Relaxed structures: Cs2PtH6

Films of Cs2PtH6 with (110) faces were cut to different thicknesses. Each has the bulk's composition, and bare surfaces. Indices refer to the conventional cell of the ordered crystal (Fm-3m). The in-plane lattice was held at the bulk's, and all atoms relaxed.

Cs2PtH6 (Fm-3m), relaxed in PBEsol (GPAW):
{"group": "Fm-3m", "cell": {"a": 8.835}, "sites": [["Cs", "8c", 0.25, 0.25, 0.25], ["H", "24e", 0, 0, 0.1861], ["Pt", "4a", 0, 0, 0]]}

The (110) surface of Cs2PtH6 (Fm-3m), 6.3 Å film, relaxed in PBEsol (GPAW):
18
Lattice="6.2473 0 0 0 8.8351 0 0 0 18.4571" pbc="T T F"
H 2.014 4.418 6.702
H 4.234 4.418 6.702
Cs 0 2.336 7.658
Cs 0 6.499 7.658
H 3.124 2.773 7.845
H 3.124 6.062 7.845
Pt 3.124 4.418 7.893
H 1.932 4.418 9.052
H 4.315 4.418 9.052
H 1.192 0 9.405
H 5.056 0 9.405
Pt 0 0 10.564
H 0 1.644 10.612
H 0 7.191 10.612
Cs 3.124 2.081 10.799
Cs 3.124 6.754 10.799
H 1.11 0 11.755
H 5.137 0 11.755

The (110) surface of Cs2PtH6 (Fm-3m), 9.4 Å film, relaxed in PBEsol (GPAW):
27
Lattice="6.2473 0 0 0 8.8351 0 0 0 21.5862" pbc="T T F"
H 2.005 4.418 6.571
H 4.242 4.418 6.571
Cs 0 2.336 7.714
H 3.124 2.772 7.713
H 3.124 6.063 7.713
Cs 0 6.499 7.714
Pt 3.124 4.418 7.755
H 1.934 4.418 8.916
H 4.313 4.418 8.916
H 1.157 0 9.624
H 5.09 0 9.624
Pt 0 0 10.793
H 0 1.644 10.793
Cs 3.124 2.21 10.793
Cs 3.124 6.625 10.793
H 0 7.191 10.793
H 1.157 0 11.962
H 5.09 0 11.962
H 1.934 4.418 12.67
H 4.313 4.418 12.67
Pt 3.124 4.418 13.831
Cs 0 2.336 13.873
H 3.124 2.772 13.874
H 3.124 6.063 13.874
Cs 0 6.499 13.873
H 2.005 4.418 15.015
H 4.242 4.418 15.015

The (110) surface of Cs2PtH6 (Fm-3m), 12.5 Å film, relaxed in PBEsol (GPAW):
36
Lattice="6.2473 0 0 0 8.8351 0 0 0 24.7153" pbc="T T F"
H 2.009 4.418 6.612
H 4.238 4.418 6.612
Cs 0 2.34 7.672
Cs 0 6.495 7.672
H 3.124 2.773 7.76
Pt 3.124 4.418 7.799
H 3.124 6.062 7.76
H 1.932 4.418 8.957
H 4.316 4.418 8.957
H 1.165 0 9.517
H 5.082 0 9.517
Pt 0 0 10.679
H 0 1.644 10.688
H 0 7.191 10.688
Cs 3.124 2.219 10.837
Cs 3.124 6.616 10.837
H 1.155 0 11.847
H 5.093 0 11.847
H 1.969 4.418 12.868
H 4.278 4.418 12.868
Cs 0 2.199 13.878
Cs 0 6.636 13.878
H 3.124 2.774 14.027
Pt 3.124 4.418 14.036
H 3.124 6.061 14.027
H 1.958 4.418 15.199
H 4.289 4.418 15.199
H 1.192 0 15.758
H 5.055 0 15.758
Pt 0 0 16.916
H 0 1.645 16.956
Cs 3.124 2.078 17.043
Cs 3.124 6.757 17.043
H 0 7.19 16.956
H 1.115 0 18.103
H 5.133 0 18.103
